Orthorhombic Al4Ir3RhCo2 from first principles

Al4Ir3RhCo2 was built from Ru2Rh2Co (Immm; itself made from Rh by substitution) by replacing 75% of the Rh by Ir in an ordered pattern, then replacing Ru by Al.

The geometry is from PBEsol (VASP, 450 eV cutoff) under symmetry constraints. Single-point runs followed with optB88-vdW+SOC (VASP) and rMS-RPBEl (VASP). Values from the machine-learned potential MACE-MPA-0 follow a separate relaxation.

Computing times, on virtual CPUs of a shared Intel Xeon server
Method | k-points | One run
PBEsol (VASP) | 7×7×7 | not given
optB88-vdW+SOC (VASP) | 7×7×7 | not given
rMS-RPBEl (VASP) | 7×7×7 | not given
r2SCAN (GPAW) | 7×7×7 | 9.3 min on 8 CPUs
MACE-MPA-0 | n/a | under 1 s on 1 CPU
One run is the wall time to compute the 10-atom cell from scratch, at fixed geometry with those k-points, plus any analysis of its bands, orbitals and charges, which differs between methods.

The cell's proportions changed by 52% as it relaxed. The properties listed below are for a state with no moment on Co. rMS-RPBEl is a regularised meta-GGA “made simple”, meant for molecules on metals. The density of states is a broadened average over interpolated bands, and can be 20% or more from the value at the Fermi level itself.

Orthorhombic, Amm2 (No. 38), with a = 4.058 Å, b = 4.057 Å, c = 15.430 Å
Co 2a (0, 0, 0.9995), 2b (1/2, 0, 0.5003)
Al 2a (0, 0, 0.4096), 2b (1/2, 0, 0.9097), 2b (1/2, 0, 0.0905), 2a (0, 0, 0.5897)
Ir 2a (0, 0, 0.1872), 2b (1/2, 0, 0.6875), 2a (0, 0, 0.8118)
Rh 2b (1/2, 0, 0.3142)

Formation energy (eV/atom): PBEsol gives −0.549, MACE-MPA-0 gives −0.553
Volume per atom (Å³): PBEsol gives 12.70, MACE-MPA-0 gives 12.97
Bulk modulus (GPa): MACE-MPA-0 gives 208
Density of states at E_F (states/eV per atom): PBEsol gives 0.74, optB88-vdW+SOC gives 0.66, rMS-RPBEl gives 0.67

It has no band gap in PBEsol, and the states at the Fermi level are mainly Ir d and Co d.

At 0 K, MACE-MPA-0 finds no imaginary vibration in a supercell of 40 atoms.